Relaxed structures: AlIn3O6

The Al and In atoms of AlIn3O6 were arranged in different patterns on the sites that they share. All patterns used one cell of 20 atoms with 8 of these sites, and the atoms and the lattice relaxed.

AlIn3O6 (R3), R3 order with 50% unlike pairs, relaxed in r2SCAN (VASP):
{"group": "R3", "cell": {"a": 5.334, "c": 14.081}, "sites": [["Al", "3a", 0, 0, 0.349], ["In", "3a", 0, 0, 0.1354], ["In", "3a", 0, 0, 0.6413], ["In", "3a", 0, 0, 0.8571], ["O", "9b", 0.0024, 0.3753, 0.0821], ["O", "9b", 0.0592, 0.6795, 0.9237]]}

AlIn3O6 (R3), R3 order with 50% unlike pairs, relaxed in LDA (VASP):
{"group": "R3", "cell": {"a": 5.294, "c": 13.927}, "sites": [["Al", "3a", 0, 0, 0.6508], ["In", "3a", 0, 0, 0.1427], ["In", "3a", 0, 0, 0.3591], ["In", "3a", 0, 0, 0.865], ["O", "9b", 0.0125, 0.7262, 0.7431], ["O", "9b", 0.0413, 0.3344, 0.2511]]}

AlIn3O6 (R32), R3 order with 38% unlike pairs, relaxed in r2SCAN (VASP):
{"group": "R32", "cell": {"a": 5.334, "c": 28.352}, "sites": [["Al", "6c", 0, 0, 0.4511], ["In", "6c", 0, 0, 0.0566], ["In", "6c", 0, 0, 0.195], ["In", "6c", 0, 0, 0.3022], ["O", "9d", 0, 0.2932, 0], ["O", "9e", 0, 0.2712, 0.5], ["O", "18f", 0.0011, 0.6317, 0.0868]]}

AlIn3O6 (R32), R3 order with 38% unlike pairs, relaxed in LDA (VASP):
{"group": "R32", "cell": {"a": 5.294, "c": 28.037}, "sites": [["Al", "6c", 0, 0, 0.0491], ["In", "6c", 0, 0, 0.1976], ["In", "6c", 0, 0, 0.3051], ["In", "6c", 0, 0, 0.4433], ["O", "9d", 0, 0.2709, 0], ["O", "9e", 0, 0.2921, 0.5], ["O", "18f", 0.0004, 0.6312, 0.4134]]}

AlIn3O6 (R-3), R3 order with 12% unlike pairs, relaxed in r2SCAN (VASP):
{"group": "R-3", "cell": {"a": 5.304, "c": 28.844}, "sites": [["Al", "6c", 0, 0, 0.1741], ["In", "6c", 0, 0, 0.0744], ["In", "6c", 0, 0, 0.3226], ["In", "6c", 0, 0, 0.434], ["O", "18f", 0.0018, 0.2958, 0.3773], ["O", "18f", 0.0171, 0.3807, 0.536]]}

AlIn3O6 (R-3), R3 order with 12% unlike pairs, relaxed in LDA (VASP):
{"group": "R-3", "cell": {"a": 5.266, "c": 28.509}, "sites": [["Al", "6c", 0, 0, 0.1741], ["In", "6c", 0, 0, 0.0742], ["In", "6c", 0, 0, 0.3223], ["In", "6c", 0, 0, 0.4342], ["O", "18f", 0.002, 0.2945, 0.3773], ["O", "18f", 0.0183, 0.3809, 0.5361]]}
